Crystal record: Sr4Fe6O13 (Fmm2)

The starting structure is that of Ca4Al6O13 (I-43m), with Al replaced by Fe, and Ca replaced by Sr.

Method
VASP relaxed the atoms and the lattice in PBE+U, with PBE PAW potentials (O, Fe_pv, Sr_sv), a 520 eV cutoff, Gaussian smearing of 0.05 eV, U = 5.3 eV on Fe d and 4×4×4 k-points along the computed cell's own vectors. r2SCAN was run once at that geometry, with no U, from the same starting spins. The spins are collinear and spin–orbit coupling is left out, so no moment has an orbital part. An atom's moment is the part within a sphere round it, so the atoms' moments needn't add up to the cell's. In a test, such moments on V to Ni lay typically 0.2 to 0.4 μB from measured ordered moments. In a test, a search of spin orders like the one below ended with antiparallel spins for three in four known antiferromagnets, and with parallel ones for seven in eight ferromagnets.

Computing times, on virtual CPUs of a shared Intel Xeon server
Method | k-points | Work | Runs | Total CPU time
PBE+U (VASP) | 4×4×4 | 1 cell of 23 atoms, relaxed | 6 | 5.1 h
r2SCAN (VASP) | 4×4×4 | 1 cell of 23 atoms, fixed geometry | 1 | 2.9 h
A total includes any relaxation, mostly from another method's geometry, and further runs for band edges, spin states, other properties or references, whose cells and meshes can differ.

The relaxed crystal lies within 0.1 Å of the higher symmetry I-43m. In a test of crystals so near a higher symmetry, about one in twenty had stopped over 1 meV per atom short of its minimum. The PBE+U formation energy is against the pure elements, each relaxed by the same method but with no U on Fe. It includes the fitted corrections of Wang et al. (2021) that the Materials Project uses: −0.687 eV for each O and −2.256 eV for each Fe. In a test on known compounds, such values lay typically 0.05 eV per atom from measured enthalpies, and over 0.18 in one case of ten. It doesn't show whether the crystal is stable against other compounds.

Results
Property | Method and value
Net spin moment of the 23-atom cell | PBE+U gives 0.00 μB, r2SCAN gives 0.00 μB
Formation energy | PBE+U gives −2.209 eV/atom
Volume | PBE+U gives 18.42 Å³ per atom

In PBE+U the state given has antiparallel spins that cancel, and a gap at the computed k-points. Its spins started with sizes of 5 μB on Fe. The crystal was first relaxed from a start with parallel spins, and two other patterns of signs were then tried at that geometry. The lower lay 156 meV per atom of Fe below the first state, so it was relaxed in its turn and is the one given. The first had parallel spins, with a net moment of 30.00 μB for this cell. An order that wasn't tried may lie lower. The relaxation kept the symmetry of the atoms and their starting spins. Any distortions of under 0.02 Å were then averaged out. The crystal started in the space group I-43m and ended in Fmm2. That change may belong to this one state at 0 K, and need not be seen in a sample.

Structure
The crystal is orthorhombic (Fmm2). Its 23-atom cell in JSON:
{"lattice_angstrom": [[-4.7298, 4.7298, 4.7303], [4.7298, -4.7298, 4.7303], [4.7351, 4.7351, -4.7303]], "species": ["O", "O", "O", "O", "O", "O", "O", "O", "O", "O", "O", "O", "O", "Fe", "Fe", "Fe", "Fe", "Fe", "Fe", "Sr", "Sr", "Sr", "Sr"], "fractional": [[0.0021, 0.0021, 0.0], [0.551, 0.2816, 0.5513], [0.7171, 0.2664, 0.2666], [0.2688, 0.2688, 0.7162], [0.7288, 0.4504, 0.0], [0.9998, 0.4505, 0.7334], [0.9998, 0.7303, 0.4487], [0.2816, 0.551, 0.5513], [0.5525, 0.5525, 0.2838], [0.4504, 0.7288, 0.0], [0.2664, 0.7171, 0.2666], [0.4505, 0.9998, 0.7334], [0.7303, 0.9998, 0.4487], [0.7495, 0.2495, 0.5], [0.75, 0.5006, 0.2501], [0.2506, 0.4999, 0.7499], [0.5006, 0.75, 0.2501], [0.4999, 0.2506, 0.7499], [0.2495, 0.7495, 0.5], [0.9995, 0.6926, 0.0], [0.6926, 0.9995, 0.0], [0.0005, 0.0005, 0.6923], [0.3081, 0.3081, 0.3077]]}

Spin moments in μB, in the same order of atoms:
PBE+U: 0.00 0.00 0.24 0.00 0.00 0.24 0.00 0.00 0.00 0.00 −0.24 −0.24 0.00 4.21 4.17 4.17 −4.17 −4.17 −4.21 0.00 0.00 0.00 0.00
r2SCAN: 0.00 0.01 0.31 0.00 0.00 0.31 −0.01 −0.01 0.00 0.00 −0.31 −0.31 0.01 3.97 3.92 3.92 −3.92 −3.92 −3.97 0.00 0.00 0.00 0.00